Relaxed structures: SrNiO3

In SrNiO3, one Ni atom in 8 was replaced by Mg, Co or Zn. All runs used one cell of 40 atoms, in which the atoms and the lattice relaxed.

SrNiO3 (Pm-3m), spin-polarized, relaxed in r2SCAN+rVV10:
{"group": "Pm-3m", "cell": {"a": 3.787}, "sites": [["Ni", "1b", 0.5, 0.5, 0.5], ["O", "3c", 0, 0.5, 0.5], ["Sr", "1a", 0, 0, 0]]}

SrNiO3 (Pm-3m), spin-polarized, relaxed in HSE06:
{"group": "Pm-3m", "cell": {"a": 3.81}, "sites": [["Ni", "1b", 0.5, 0.5, 0.5], ["O", "3c", 0, 0.5, 0.5], ["Sr", "1a", 0, 0, 0]]}

Mg substituting for Ni in SrNiO3 (Pm-3m), 1 in 8, spin-polarized, relaxed in r2SCAN:
{"group": "Pm-3m", "cell": {"a": 7.629}, "sites": [["Mg", "1a", 0, 0, 0], ["Ni", "1b", 0.5, 0.5, 0.5], ["Ni", "3c", 0, 0.5, 0.5], ["Ni", "3d", 0, 0, 0.5], ["O", "6e", 0, 0, 0.2633], ["O", "6f", 0.25, 0.5, 0.5], ["O", "12h", 0, 0.2509, 0.5], ["Sr", "8g", 0.2516, 0.2516, 0.2516]]}

Mg substituting for Ni in SrNiO3 (Pm-3m), 1 in 8, spin-polarized, relaxed in PBEsol (doubtful):
{"group": "Pm-3m", "cell": {"a": 7.591}, "sites": [["Mg", "1a", 0, 0, 0], ["Ni", "1b", 0.5, 0.5, 0.5], ["Ni", "3c", 0, 0.5, 0.5], ["Ni", "3d", 0, 0, 0.5], ["O", "6e", 0, 0, 0.2632], ["O", "6f", 0.2504, 0.5, 0.5], ["O", "12h", 0, 0.2516, 0.5], ["Sr", "8g", 0.2519, 0.2519, 0.2519]]}

Mg substituting for Ni in SrNiO3 (Pm-3m), 1 in 8, spin-polarized, relaxed in r2SCAN+rVV10:
{"group": "Pm-3m", "cell": {"a": 7.601}, "sites": [["Mg", "1a", 0, 0, 0], ["Ni", "1b", 0.5, 0.5, 0.5], ["Ni", "3c", 0, 0.5, 0.5], ["Ni", "3d", 0, 0, 0.5], ["O", "6e", 0, 0, 0.2631], ["O", "6f", 0.25, 0.5, 0.5], ["O", "12h", 0, 0.2509, 0.5], ["Sr", "8g", 0.2516, 0.2516, 0.2516]]}

Mg substituting for Ni in SrNiO3 (Pm-3m), 1 in 8, spin-polarized, relaxed in HSE06:
{"group": "Pm-3m", "cell": {"a": 7.644}, "sites": [["Mg", "1a", 0, 0, 0], ["Ni", "1b", 0.5, 0.5, 0.5], ["Ni", "3c", 0, 0.5, 0.5], ["Ni", "3d", 0, 0, 0.5], ["O", "6e", 0, 0, 0.2635], ["O", "6f", 0.2495, 0.5, 0.5], ["O", "12h", 0, 0.2496, 0.5], ["Sr", "8g", 0.2501, 0.2501, 0.2501]]}

Co substituting for Ni in SrNiO3 (Pm-3m), 1 in 8, spin-polarized, relaxed in r2SCAN:
{"group": "Pm-3m", "cell": {"a": 7.596}, "sites": [["Co", "1a", 0, 0, 0], ["Ni", "1b", 0.5, 0.5, 0.5], ["Ni", "3c", 0, 0.5, 0.5], ["Ni", "3d", 0, 0, 0.5], ["O", "6e", 0, 0, 0.25], ["O", "6f", 0.2499, 0.5, 0.5], ["O", "12h", 0, 0.2499, 0.5], ["Sr", "8g", 0.2516, 0.2516, 0.2516]]}

Co substituting for Ni in SrNiO3 (Pm-3m), 1 in 8, spin-polarized, relaxed in PBEsol (doubtful):
{"group": "Pm-3m", "cell": {"a": 7.555}, "sites": [["Co", "1a", 0, 0, 0], ["Ni", "1b", 0.5, 0.5, 0.5], ["Ni", "3c", 0, 0.5, 0.5], ["Ni", "3d", 0, 0, 0.5], ["O", "6e", 0, 0, 0.2481], ["O", "6f", 0.2502, 0.5, 0.5], ["O", "12h", 0, 0.2499, 0.5], ["Sr", "8g", 0.2515, 0.2515, 0.2515]]}

Co substituting for Ni in SrNiO3 (Pm-3m), 1 in 8, spin-polarized, relaxed in r2SCAN+rVV10:
{"group": "Pm-3m", "cell": {"a": 7.568}, "sites": [["Co", "1a", 0, 0, 0], ["Ni", "1b", 0.5, 0.5, 0.5], ["Ni", "3c", 0, 0.5, 0.5], ["Ni", "3d", 0, 0, 0.5], ["O", "6e", 0, 0, 0.2501], ["O", "6f", 0.2499, 0.5, 0.5], ["O", "12h", 0, 0.2499, 0.5], ["Sr", "8g", 0.2513, 0.2513, 0.2513]]}

Co substituting for Ni in SrNiO3 (Pm-3m), 1 in 8, spin-polarized, relaxed in HSE06:
{"group": "Pm-3m", "cell": {"a": 7.61}, "sites": [["Co", "1a", 0, 0, 0], ["Ni", "1b", 0.5, 0.5, 0.5], ["Ni", "3c", 0, 0.5, 0.5], ["Ni", "3d", 0, 0, 0.5], ["O", "6e", 0, 0, 0.2503], ["O", "6f", 0.2494, 0.5, 0.5], ["O", "12h", 0, 0.2491, 0.5], ["Sr", "8g", 0.2499, 0.2499, 0.2499]]}

Zn substituting for Ni in SrNiO3 (Pm-3m), 1 in 8, spin-polarized, relaxed in r2SCAN:
{"group": "Pm-3m", "cell": {"a": 7.634}, "sites": [["Ni", "1b", 0.5, 0.5, 0.5], ["Ni", "3c", 0, 0.5, 0.5], ["Ni", "3d", 0, 0, 0.5], ["O", "6e", 0, 0, 0.2606], ["O", "6f", 0.2503, 0.5, 0.5], ["O", "12h", 0, 0.2502, 0.5], ["Sr", "8g", 0.2512, 0.2512, 0.2512], ["Zn", "1a", 0, 0, 0]]}

Zn substituting for Ni in SrNiO3 (Pm-3m), 1 in 8, spin-polarized, relaxed in PBEsol (doubtful):
{"group": "Pm-3m", "cell": {"a": 7.589}, "sites": [["Ni", "1b", 0.5, 0.5, 0.5], ["Ni", "3c", 0, 0.5, 0.5], ["Ni", "3d", 0, 0, 0.5], ["O", "6e", 0, 0, 0.261], ["O", "6f", 0.2502, 0.5, 0.5], ["O", "12h", 0, 0.2514, 0.5], ["Sr", "8g", 0.251, 0.251, 0.251], ["Zn", "1a", 0, 0, 0]]}

Zn substituting for Ni in SrNiO3 (Pm-3m), 1 in 8, spin-polarized, relaxed in r2SCAN+rVV10:
{"group": "Pm-3m", "cell": {"a": 7.605}, "sites": [["Ni", "1b", 0.5, 0.5, 0.5], ["Ni", "3c", 0, 0.5, 0.5], ["Ni", "3d", 0, 0, 0.5], ["O", "6e", 0, 0, 0.2603], ["O", "6f", 0.2502, 0.5, 0.5], ["O", "12h", 0, 0.2503, 0.5], ["Sr", "8g", 0.2512, 0.2512, 0.2512], ["Zn", "1a", 0, 0, 0]]}
